Triclinic Ti4Ir3 from first principles

The starting structure is a calculated one from the Alexandria database (agm005534428).

How was it computed?
Our DFT code relaxed the cell in r2SCAN, with our DFT code's soft PAW datasets, plane waves to 500 eV, Gaussian smearing of 0.1 eV. That geometry also served for the hybrid HSE06 (our DFT code). A copy was also relaxed with PBEsol (our DFT code).

Computing times, on virtual CPUs of a shared AMD EPYC server
Method | k-points | One run
r2SCAN (our DFT code) | 7×6×6 | 2.2 min on 2 CPUs
r2SCAN (VASP) | 7×6×6 | not given
PBEsol (our DFT code) | 7×6×6 | 79 s on 2 CPUs
HSE06 (our DFT code) | 7×6×6 | 3.1 min on 12 CPUs
HISS (our DFT code) | 7×6×6 | 2.2 min on 12 CPUs
One run is the wall time to compute the 14-atom cell from scratch, at fixed geometry with those k-points, plus any analysis of its bands, orbitals and charges, which differs between methods.

HSE06 tends to make a metal's bands too wide and its moments too large, so a GGA is often nearer to measurement. The density of states is a broadened average over interpolated bands, and can be 20% or more from the value at the Fermi level itself.

Where are the atoms?
The crystal is triclinic (P-1). Its primitive cell in extended XYZ format, in Å:
14
Lattice="5.3692 0.0024 -0.0003 -1.6956 6.5967 0.0016 -1.4845 -3.1943 5.902" pbc="T T T"
Ti 0 0 0
Ti 2.685 0.001 0
Ti -0.741 0.468 2.551
Ti 2.93 2.937 3.352
Ti -0.839 4.759 1.739
Ti 3.028 -1.354 4.164
Ti 0.938 2.383 0.855
Ti 1.251 1.022 5.048
Ir -1.481 1.021 5.039
Ir 3.67 2.384 0.864
Ir 0.361 -1.304 4.316
Ir 1.828 4.709 1.587
Ir 0.255 2.877 3.406
Ir 1.934 0.528 2.497

What does the calculation predict?
Formation energy (eV/atom): r2SCAN gives −0.866, PBEsol gives −0.792
Volume per atom (Å³): r2SCAN gives 14.93, PBEsol gives 14.65
Bulk modulus (GPa): PBEsol gives 225
Density of states within 0.4 eV of E_F (states/eV per atom): r2SCAN gives 0.75, HSE06 gives 0.45, PBEsol gives 0.81
Shear modulus (GPa): PBEsol gives 84
Debye temperature from elasticity (K): PBEsol gives 355

It has no band gap in r2SCAN, and the states at the Fermi level are mainly Ti d and Ir d. It has none in HSE06 or HISS either.

What is known of its stability?
At 0 K, PBEsol finds no imaginary vibration at the zone centre. The machine-learned potential MACE-MPA-0 relaxes the crystal into a higher symmetry, or very nearly so.